Relaxed structures: In2AlP2Sb

Films of In2AlP2Sb were cut with (010) or (100) faces. Each has the bulk's composition, and bare surfaces. Indices refer to the conventional cell of the ordered crystal (Imm2). On the tetragonal axes of the simpler crystal in which Al and In aren't told apart, (010) is of the type {100} and (100) is of the type {100}. The in-plane lattice was held at the bulk's, and all atoms relaxed.

The (010) surface of In2AlP2Sb (Imm2), 10.6 Å film, relaxed in PBEsol:
30
Lattice="17.8697 0 0 0 4.1906 0 0 0 21.4669" pbc="T T F"
Sb 10.662 0 6.114
P 4.534 0 6.349
P 16.321 0 6.344
Al 3.5 2.095 6.887
In 15.102 2.095 7.017
In 9.194 2.095 7.083
Al 11.926 0 8.474
In 5.774 0 8.589
In 17.567 0 8.58
Sb 1.506 2.095 8.588
P 7.235 2.095 8.649
P 13.165 2.095 8.634
P 4.335 0 10.733
Sb 10.498 0 10.733
P 16.153 0 10.733
Al 3.077 2.095 10.733
In 8.691 2.095 10.733
In 14.654 2.095 10.733
P 7.235 2.095 12.818
P 13.165 2.095 12.833
In 5.774 0 12.878
In 17.567 0 12.886
Sb 1.506 2.095 12.879
Al 11.926 0 12.993
In 9.194 2.095 14.384
In 15.102 2.095 14.449
Al 3.5 2.095 14.58
P 4.534 0 15.118
P 16.321 0 15.123
Sb 10.662 0 15.353

The (100) surface of In2AlP2Sb (Imm2), 10.5 Å film, relaxed in PBEsol:
30
Lattice="4.2334 0 0 0 17.8697 0 0 0 21.3816" pbc="T T F"
Sb 0 1.673 6.015
P 0 7.183 6.305
P 0 13.292 6.521
In 2.117 8.447 6.854
Al 2.117 2.815 7.085
In 2.117 14.53 7.066
In 0 0.103 8.373
Sb 2.117 10.659 8.531
In 0 5.977 8.557
Al 0 12.244 8.64
P 2.117 16.526 8.579
P 2.117 4.523 8.691
Sb 0 1.682 10.691
Al 2.117 3.253 10.691
P 0 7.403 10.691
In 2.117 8.862 10.691
P 0 13.52 10.691
In 2.117 15.05 10.691
P 2.117 4.523 12.691
Al 0 12.244 12.742
In 0 5.977 12.825
P 2.117 16.526 12.802
Sb 2.117 10.659 12.851
In 0 0.103 13.009
Al 2.117 2.815 14.296
In 2.117 14.53 14.315
In 2.117 8.447 14.527
P 0 13.292 14.861
P 0 7.183 15.077
Sb 0 1.673 15.367
